Relaxed structures: SrCaAg

Films of SrCaAg were cut with (001), (010) or (110) faces. Each has the bulk's composition, and bare surfaces. Indices refer to the conventional cell of the ordered crystal (C2/m). The in-plane lattice was held at the bulk's, and all atoms relaxed.

SrCaAg (C2/m), relaxed in r2SCAN+D3(BJ):
{"group": "C2/m", "cell": {"a": 12.999, "b": 4.369, "c": 8.878, "beta": 124.94}, "sites": [["Ag", "4i", 0.1271, 0.5, 0.6741], ["Ca", "4i", 0.1781, 0.5, 0.0808], ["Sr", "4i", 0.0794, 0, 0.3585]]}

The (001) surface of SrCaAg (C2/m), 14.5 Å film, relaxed in r2SCAN+D3(BJ):
12
Lattice="6.8571 0.0313 0 -1.4102 4.1343 0 0 0 26.2934" pbc="T T F"
Ca 1.312 2.755 6.462
Ag 2.881 0.983 8.335
Sr 4.659 3.897 8.409
Sr 1.324 2.759 10.542
Ag 4.443 1.515 10.752
Ca 4.949 3.996 12.54
Ca 3.144 1.072 13.753
Ag 3.65 3.553 15.542
Sr -0.088 2.278 15.751
Sr 3.434 1.171 17.884
Ag 5.211 4.085 17.958
Ca -0.076 2.282 19.832

The (010) surface of SrCaAg (C2/m), 8.7 Å film, relaxed in r2SCAN:
24
Lattice="10.8699 0.1176 0 -1.1906 8.9152 0 0 0 19.5388" pbc="T T F"
Ca 1.793 1.064 6.514
Sr 6.106 2.206 6.526
Sr 3.574 6.827 6.526
Ca 7.886 7.968 6.514
Ag 0.829 4.124 6.655
Ag 8.85 4.909 6.655
Ag 4.054 0.524 8.459
Ag 5.626 8.509 8.459
Sr 9.702 2.63 8.738
Sr -0.023 6.403 8.738
Ca 2.986 3.663 8.83
Ca 6.694 5.37 8.83
Ca 1.854 0.854 10.709
Ca 7.825 8.179 10.709
Sr 6.007 2.004 10.801
Sr 3.672 7.029 10.801
Ag 0.786 3.992 11.08
Ag 8.893 5.041 11.08
Ag 4.01 0.392 12.884
Ag 5.669 8.641 12.884
Sr 9.604 2.428 13.013
Ca 3.047 3.452 13.024
Ca 6.633 5.581 13.024
Sr 0.075 6.605 13.013

The (010) surface of SrCaAg (C2/m), 8.7 Å film, relaxed in PBEsol:
24
Lattice="10.6091 0 0 -1.2562 8.7093 0 0 0 19.5388" pbc="T T F"
Ca 1.748 1.035 6.511
Sr 5.943 2.111 6.547
Sr 3.41 6.599 6.547
Ca 7.605 7.674 6.511
Ag 0.777 4.03 6.679
Ag 8.576 4.68 6.679
Ag 3.931 0.439 8.484
Ag 5.422 8.27 8.484
Sr 9.433 2.442 8.741
Sr -0.08 6.267 8.741
Ca 2.888 3.532 8.832
Ca 6.465 5.177 8.832
Ca 1.788 0.822 10.707
Ca 7.564 7.887 10.707
Sr 5.853 1.912 10.797
Sr 3.5 6.797 10.797
Ag 0.745 3.916 11.055
Ag 8.608 4.794 11.055
Ag 3.9 0.325 12.86
Ag 5.453 8.384 12.86
Sr 9.342 2.244 12.991
Ca 2.928 3.319 13.028
Ca 6.424 5.39 13.028
Sr 0.01 6.465 12.991

The (010) surface of SrCaAg (C2/m), 8.7 Å film, relaxed in r2SCAN+D3(BJ):
24
Lattice="10.753 0.0549 0 -1.2279 8.7923 0 0 0 19.5388" pbc="T T F"
Ca 1.775 1.049 6.463
Sr 6.028 2.168 6.49
Sr 3.497 6.68 6.49
Ca 7.75 7.799 6.463
Ag 0.806 4.082 6.644
Ag 8.719 4.765 6.644
Ag 3.988 0.47 8.459
Ag 5.537 8.378 8.459
Sr 9.582 2.505 8.729
Sr -0.057 6.342 8.729
Ca 2.937 3.586 8.817
Ca 6.589 5.261 8.817
Ca 1.826 0.837 10.722
Ca 7.699 8.01 10.722
Sr 5.934 1.973 10.81
Sr 3.592 6.874 10.81
Ag 0.775 3.954 11.08
Ag 8.751 4.893 11.08
Ag 3.956 0.341 12.895
Ag 5.569 8.506 12.895
Sr 9.487 2.311 13.049
Sr 0.038 6.536 13.049
Ca 2.988 3.375 13.076
Ca 6.537 5.472 13.076

The (110) surface of SrCaAg (C2/m), 12.1 Å film, relaxed in r2SCAN:
18
Lattice="6.9734 0.0203 0 -2.0478 7.5054 0 0 0 24.4368" pbc="T T F"
Sr 4.142 4.854 6.612
Ca 4.255 0.811 7.542
Ag 0.975 5.398 7.734
Ag 2.422 3.011 8.658
Ca 0.977 0.044 8.947
Sr -0.697 3.545 9.865
Sr 2.648 5.775 10.492
Ca 2.961 1.835 11.48
Ag -0.426 6.329 11.722
Ag 0.999 3.927 12.715
Ca 6.633 0.936 12.957
Sr 4.898 4.501 13.945
Sr 1.27 6.71 14.572
Ca 1.644 2.706 15.489
Ag -1.849 7.245 15.779
Ag -0.402 4.858 16.703
Ca 5.339 1.959 16.895
Sr 3.404 5.422 17.825

The (110) surface of SrCaAg (C2/m), 12.1 Å film, relaxed in r2SCAN+D3(BJ):
18
Lattice="6.8573 -0.0012 0 -2.0367 7.4561 0 0 0 24.4368" pbc="T T F"
Sr 4.159 4.809 6.59
Ca 4.22 0.778 7.489
Ag 0.96 5.33 7.724
Ag 2.452 2.99 8.671
Ca 0.992 0.045 8.949
Sr -0.698 3.498 9.864
Sr 2.614 5.746 10.489
Ca 2.916 1.808 11.487
Ag -0.459 6.272 11.717
Ag 0.991 3.906 12.72
Ca 6.51 0.912 12.95
Sr 4.775 4.431 13.948
Sr 1.23 6.679 14.573
Ca 1.577 2.676 15.488
Ag -1.92 7.188 15.766
Ag -0.428 4.847 16.713
Ca 5.206 1.942 16.947
Sr 3.23 5.368 17.846
